Relaxed structures: BaPd2Ge

One point defect at a time was put into BaPd2Ge: Ge vacancy; Pd-on-Ge antisite; Pd vacancy. The perfect cell has 32 atoms. Its lattice was held, and the atoms relaxed.

BaPd2Ge (P63/mmc), relaxed in r2SCAN:
{"group": "P6_3/mmc", "cell": {"a": 4.417, "c": 11.13}, "sites": [["Ba", "2d", "1/3", "2/3", 0.75], ["Ge", "2a", 0, 0, 0], ["Pd", "4f", "1/3", "2/3", 0.0432]]}

BaPd2Ge (P63/mmc), relaxed in PBEsol:
{"group": "P6_3/mmc", "cell": {"a": 4.375, "c": 10.989}, "sites": [["Ba", "2d", "1/3", "2/3", 0.75], ["Ge", "2a", 0, 0, 0], ["Pd", "4f", "1/3", "2/3", 0.0446]]}

A neutral Ge vacancy in BaPd2Ge (P63/mmc), 32-atom cell, relaxed in r2SCAN:
{"group": "P-3m1", "cell": {"a": 8.834, "c": 11.13}, "sites": [["Ba", "2d", "1/3", "2/3", 0.7481], ["Ba", "6i", 0.1665, 0.3331, 0.2508], ["Ge", "1b", 0, 0, 0.5], ["Ge", "3e", 0, 0.5, 0], ["Ge", "3f", 0, 0.5, 0.5], ["Pd", "2d", "1/3", "2/3", 0.0426], ["Pd", "2d", "1/3", "2/3", 0.4545], ["Pd", "6i", 0.1662, 0.3324, 0.9584], ["Pd", "6i", 0.1668, 0.3337, 0.5437]]}

A neutral Ge vacancy in BaPd2Ge (P63/mmc), 32-atom cell, relaxed in PBEsol:
{"group": "P-3m1", "cell": {"a": 8.751, "c": 10.989}, "sites": [["Ba", "2d", "1/3", "2/3", 0.7482], ["Ba", "6i", 0.1665, 0.3329, 0.2502], ["Ge", "1b", 0, 0, 0.5], ["Ge", "3e", 0, 0.5, 0], ["Ge", "3f", 0, 0.5, 0.5], ["Pd", "2d", "1/3", "2/3", 0.0426], ["Pd", "2d", "1/3", "2/3", 0.4535], ["Pd", "6i", 0.1656, 0.3313, 0.9568], ["Pd", "6i", 0.1668, 0.3335, 0.5449]]}

A neutral Pd-on-Ge antisite in BaPd2Ge (P63/mmc), 32-atom cell, relaxed in r2SCAN:
{"group": "P-3m1", "cell": {"a": 8.834, "c": 11.13}, "sites": [["Ba", "2d", "1/3", "2/3", 0.7502], ["Ba", "6i", 0.1646, 0.3292, 0.2479], ["Ge", "1b", 0, 0, 0.5], ["Ge", "3e", 0, 0.5, 0], ["Ge", "3f", 0, 0.5, 0.5], ["Pd", "1a", 0, 0, 0], ["Pd", "2d", "1/3", "2/3", 0.0474], ["Pd", "2d", "1/3", "2/3", 0.4555], ["Pd", "6i", 0.1669, 0.3338, 0.5426], ["Pd", "6i", 0.1703, 0.3406, 0.9583]]}

A neutral Pd-on-Ge antisite in BaPd2Ge (P63/mmc), 32-atom cell, relaxed in PBEsol:
{"group": "P-3m1", "cell": {"a": 8.751, "c": 10.989}, "sites": [["Ba", "2d", "1/3", "2/3", 0.7506], ["Ba", "6i", 0.1641, 0.3282, 0.2475], ["Ge", "1b", 0, 0, 0.5], ["Ge", "3e", 0, 0.5, 0], ["Ge", "3f", 0, 0.5, 0.5], ["Pd", "1a", 0, 0, 0], ["Pd", "2d", "1/3", "2/3", 0.0492], ["Pd", "2d", "1/3", "2/3", 0.4538], ["Pd", "6i", 0.1669, 0.3339, 0.5438], ["Pd", "6i", 0.1702, 0.3404, 0.9572]]}

A neutral Pd vacancy in BaPd2Ge (P63/mmc), 32-atom cell, relaxed in r2SCAN:
{"group": "P3m1", "cell": {"a": 8.834, "c": 11.13}, "sites": [["Ba", "1a", 0, 0, 0.2611], ["Ba", "1c", "2/3", "1/3", 0.7443], ["Ba", "3d", 0.0024, 0.5012, 0.2483], ["Ba", "3d", 0.1676, 0.3352, 0.7534], ["Ge", "1b", "1/3", "2/3", 0.0002], ["Ge", "1b", "1/3", "2/3", 0.5126], ["Ge", "3d", 0.3331, 0.1665, 0.9991], ["Ge", "3d", 0.3421, 0.1711, 0.49], ["Pd", "1a", 0, 0, 0.9563], ["Pd", "1c", "2/3", "1/3", 0.0397], ["Pd", "1c", "2/3", "1/3", 0.4458], ["Pd", "3d", 0.0009, 0.5004, 0.9554], ["Pd", "3d", 0.0024, 0.5012, 0.5406], ["Pd", "3d", 0.1579, 0.3158, 0.4668], ["Pd", "3d", 0.1664, 0.3328, 0.0444]]}

A neutral Pd vacancy in BaPd2Ge (P63/mmc), 32-atom cell, relaxed in PBEsol:
{"group": "P3m1", "cell": {"a": 8.751, "c": 10.989}, "sites": [["Ba", "1a", 0, 0, 0.2604], ["Ba", "1c", "2/3", "1/3", 0.7443], ["Ba", "3d", 0.003, 0.5015, 0.2484], ["Ba", "3d", 0.1675, 0.3351, 0.7538], ["Ge", "1b", "1/3", "2/3", 0.515], ["Ge", "1b", "1/3", "2/3", 0.9999], ["Ge", "3d", 0.3332, 0.1666, 0.9993], ["Ge", "3d", 0.341, 0.1705, 0.4887], ["Pd", "1a", 0, 0, 0.9553], ["Pd", "1c", "2/3", "1/3", 0.0417], ["Pd", "1c", "2/3", "1/3", 0.4439], ["Pd", "3d", 0.0006, 0.5003, 0.9541], ["Pd", "3d", 0.0013, 0.5006, 0.542], ["Pd", "3d", 0.1584, 0.3168, 0.466], ["Pd", "3d", 0.1665, 0.333, 0.0457]]}
